Cubic BaPbNbTiO6 from first principles

This crystal was built from Ba2HfTiO6 (I4mm; itself made from BaTiO3 by substitution) by replacing 50% of the Ba by Sr in an ordered pattern, then replacing Sr by Pb, then replacing Hf by Nb.

Method
We optimised the atoms and lattice with plane-wave PBEsol in VASP, keeping the symmetry. For comparison we relaxed it with the machine-learned potential MACE-MPA-0.

Computing times, on virtual CPUs of a shared server
Method | k-points | One run
PBEsol (VASP) | 6×6×6 | 2.9 min on 1 CPU
r2SCAN (VASP) | 6×6×6 | 4.5 min on 4 CPUs
MACE-MPA-0 | n/a | under 1 s on 1 CPU
One run is the wall time to compute the 10-atom cell from scratch, at fixed geometry with those k-points, plus any analysis of its bands, orbitals and charges, which differs between methods.

The density of states is a broadened average over interpolated bands, and can be 20% or more from the value at the Fermi level itself.

Structure
{"space_group": "F-43m (No. 216)", "abc_angstrom": [8.015, 8.015, 8.015], "angles": [90, 90, 90], "sites": [["O", "24g", 0.0011, 0.25, 0.75], ["Ti", "4d", 0.25, 0.25, 0.75], ["Pb", "4a", 0, 0, 0], ["Ba", "4b", 0, 0, 0.5], ["Nb", "4c", 0.25, 0.25, 0.25]]}

Properties
Property | Method and value
Formation energy (eV/atom) | PBEsol gives −2.695, MACE-MPA-0 gives −2.678
Volume per atom (Å³) | PBEsol gives 12.87, MACE-MPA-0 gives 13.61
Density of states at E_F (states/eV per atom) | PBEsol gives 0.23

It has no band gap in PBEsol, and the states at the Fermi level are mainly Ti d and Nb d.

Stability
At 0 K, MACE-MPA-0 finds it unstable, with imaginary vibration at the zone centre (down to 46i cm⁻¹).